Relaxed structures: RbTl2NbSe4

In RbTl2NbSe4, a fraction x of the Nb atoms was replaced by Ta. Every composition used one cell of 16 atoms with 2 of these sites, and the atoms and the lattice relaxed.

RbTl2NbSe4 (I-42m), relaxed in r2SCAN (VASP):
{"group": "I-42m", "cell": {"a": 7.933, "c": 8.367}, "sites": [["Nb", "2b", 0, 0, 0.5], ["Rb", "2a", 0, 0, 0], ["Se", "8i", 0.1793, 0.1793, 0.3412], ["Tl", "4c", 0, 0.5, 0]]}

RbTl2NbSe4 (I-42m), relaxed in PBEsol (VASP):
{"group": "I-42m", "cell": {"a": 7.788, "c": 8.216}, "sites": [["Nb", "2b", 0, 0, 0.5], ["Rb", "2a", 0, 0, 0], ["Se", "8i", 0.183, 0.183, 0.3407], ["Tl", "4c", 0, 0.5, 0]]}

RbTl2NbSe4 (I-42m), relaxed in LDA (GPAW):
{"group": "I-42m", "cell": {"a": 7.646, "c": 8.02}, "sites": [["Nb", "2b", 0, 0, 0.5], ["Rb", "2a", 0, 0, 0], ["Se", "8i", 0.1853, 0.1853, 0.3389], ["Tl", "4c", 0, 0.5, 0]]}

Rb2Tl4TaNbSe8 (P-42m), unstable to distortion according to a learned potential, relaxed in PBEsol (VASP):
{"group": "P-42m", "cell": {"a": 7.801, "c": 8.223}, "sites": [["Nb", "1d", 0.5, 0.5, 0], ["Rb", "1a", 0, 0, 0], ["Rb", "1b", 0.5, 0.5, 0.5], ["Se", "4n", 0.182, 0.182, 0.3399], ["Se", "4n", 0.3173, 0.3173, 0.8407], ["Ta", "1c", 0, 0, 0.5], ["Tl", "2e", 0, 0.5, 0], ["Tl", "2f", 0, 0.5, 0.5]]}

Rb2Tl4TaNbSe8 (P-42m), unstable to distortion according to a learned potential, relaxed in LDA (GPAW):
{"group": "P-42m", "cell": {"a": 7.656, "c": 8.024}, "sites": [["Nb", "1d", 0.5, 0.5, 0], ["Rb", "1a", 0, 0, 0], ["Rb", "1b", 0.5, 0.5, 0.5], ["Se", "4n", 0.1843, 0.1843, 0.338], ["Se", "4n", 0.315, 0.315, 0.8389], ["Ta", "1c", 0, 0, 0.5], ["Tl", "2e", 0, 0.5, 0], ["Tl", "2f", 0, 0.5, 0.5]]}

RbTl2TaSe4 (I-42m), relaxed in r2SCAN (VASP):
{"group": "I-42m", "cell": {"a": 7.956, "c": 8.374}, "sites": [["Rb", "2a", 0, 0, 0], ["Se", "8i", 0.178, 0.178, 0.3408], ["Ta", "2b", 0, 0, 0.5], ["Tl", "4c", 0, 0.5, 0]]}

RbTl2TaSe4 (I-42m), relaxed in LDA (GPAW):
{"group": "I-42m", "cell": {"a": 7.667, "c": 8.028}, "sites": [["Rb", "2a", 0, 0, 0], ["Se", "8i", 0.1841, 0.1841, 0.338], ["Ta", "2b", 0, 0, 0.5], ["Tl", "4c", 0, 0.5, 0]]}
